Relaxed structures: In2GaSb3

One point defect at a time was put into In2GaSb3: In-on-Ga antisite; In vacancy (site 1 of 2); Sb vacancy (next to 4 In). The perfect cell has 24 atoms. Its lattice was held, and the atoms relaxed.

A neutral In-on-Ga antisite in In2GaSb3 (P3m1), 24-atom cell, relaxed in PBEsol (VASP):
{"group": "P3m1", "cell": {"a": 9.034, "c": 11.081}, "sites": [["Ga", "3d", 0.5, 0.0001, 0.0006], ["In", "1a", 0, 0, 0.001], ["In", "1b", "1/3", "2/3", 0.3238], ["In", "1c", "2/3", "1/3", 0.6755], ["In", "3d", 0.1682, 0.3364, 0.6684], ["In", "3d", 0.336, 0.168, 0.3299], ["Sb", "1a", 0, 0, 0.7489], ["Sb", "1b", "1/3", "2/3", 0.0708], ["Sb", "1c", "2/3", "1/3", 0.4232], ["Sb", "3d", 0.0009, 0.5004, 0.7618], ["Sb", "3d", 0.1676, 0.3351, 0.4153], ["Sb", "3d", 0.3456, 0.1728, 0.0762]]}

A neutral In vacancy (site 1 of 2) in In2GaSb3 (P3m1), 24-atom cell, relaxed in PBEsol (VASP):
{"group": "P3m1", "cell": {"a": 9.034, "c": 11.081}, "sites": [["Ga", "1c", "2/3", "1/3", 0.9953], ["Ga", "3d", 0.1617, 0.3235, 0.0091], ["In", "1b", "1/3", "2/3", 0.676], ["In", "3d", 0.3295, 0.1647, 0.6552], ["In", "3d", 0.507, 0.014, 0.3364], ["Sb", "1a", 0, 0, 0.1062], ["Sb", "1b", "1/3", "2/3", 0.4186], ["Sb", "1c", "2/3", "1/3", 0.7505], ["Sb", "3d", 0.1632, 0.3264, 0.7654], ["Sb", "3d", 0.278, 0.139, 0.4002], ["Sb", "3d", 0.5002, 0.0003, 0.0758]]}

A neutral Sb vacancy (next to 4 In) in In2GaSb3 (P3m1), 24-atom cell, relaxed in PBEsol (VASP):
{"group": "P3m1", "cell": {"a": 9.034, "c": 11.081}, "sites": [["Ga", "1b", "1/3", "2/3", 0.0093], ["Ga", "3d", 0.3254, 0.1627, 0.9948], ["In", "1a", 0, 0, 0.5832], ["In", "1c", "2/3", "1/3", 0.3187], ["In", "3d", 0.1629, 0.3257, 0.3419], ["In", "3d", 0.5054, 0.0108, 0.6853], ["Sb", "1b", "1/3", "2/3", 0.7651], ["Sb", "1c", "2/3", "1/3", 0.0596], ["Sb", "3d", 0.1643, 0.3287, 0.0815], ["Sb", "3d", 0.302, 0.151, 0.7518], ["Sb", "3d", 0.5034, 0.0068, 0.4269]]}
